TaMoRhCo (Fmmm)

TaMoRhCo was derived from Mo2RhCo (Pmmm) by replacing 50% of the Mo by Ta in an ordered pattern.

Method
The geometry is from PBEsol (420 eV cutoff) under symmetry constraints. Values from the hybrid HSE06 and the machine-learned potential PET-OMat-S follow a separate relaxation.

Computing times, on virtual CPUs of a shared AMD EPYC server
Method | k-points | One run
PBEsol | 8×8×8 | 67 s on 1 CPU
r2SCAN | 8×8×8 | 52 s on 1 CPU
HSE06 | 7×7×7 | 49 s on 6 CPUs
PET-OMat-S | n/a | under 1 s on 1 CPU
One run is the wall time to compute the 8-atom cell from scratch, at fixed geometry with those k-points, plus any analysis of its bands, orbitals and charges, which differs between methods.

The properties listed below are for a state with no moment on Co. HSE06 tends to make a metal's bands too wide and its moments too large, so a GGA is often nearer to measurement. The density of states is a broadened average over interpolated bands, and can be 20% or more from the value at the Fermi level itself.

Structure
data_TaMoRhCo
_symmetry_space_group_name_H-M 'Fmmm'
_symmetry_Int_Tables_number 69
_cell_length_a 5.457
_cell_length_b 7.511
_cell_length_c 10.919
_cell_angle_alpha 90
_cell_angle_beta 90
_cell_angle_gamma 90
loop_
_atom_site_label
_atom_site_fract_x
_atom_site_fract_y
_atom_site_fract_z
Co1 0.25 0.25 0.25
Ta1 0 0 0.1339
Mo1 0 0 0.3762
Rh1 0.25 0.25 0

Stability
At 0 K, PBEsol finds no imaginary vibration at the zone centre. Its PBEsol energy of mixing from Mo2RhCo and Ta2RhCo in the Pmmm structure is −12 meV/atom.

Properties
Formation energy (eV/atom): PBEsol gives −0.200, HSE06 gives −0.041, PET-OMat-S gives −0.179
Volume per atom (Å³): PBEsol gives 13.98, HSE06 gives 14.04, PET-OMat-S gives 14.46
Bulk modulus (GPa): PBEsol gives 268, HSE06 gives 270, PET-OMat-S gives 239
Density of states within 0.4 eV of E_F (states/eV per atom): PBEsol gives 0.86, HSE06 gives 0.62
Shear modulus (GPa): PBEsol gives 89, HSE06 gives 94, PET-OMat-S gives 67
Debye temperature from elasticity (K): PBEsol gives 362, HSE06 gives 374, PET-OMat-S gives 317

It has no band gap in PBEsol. It has none in HSE06 either.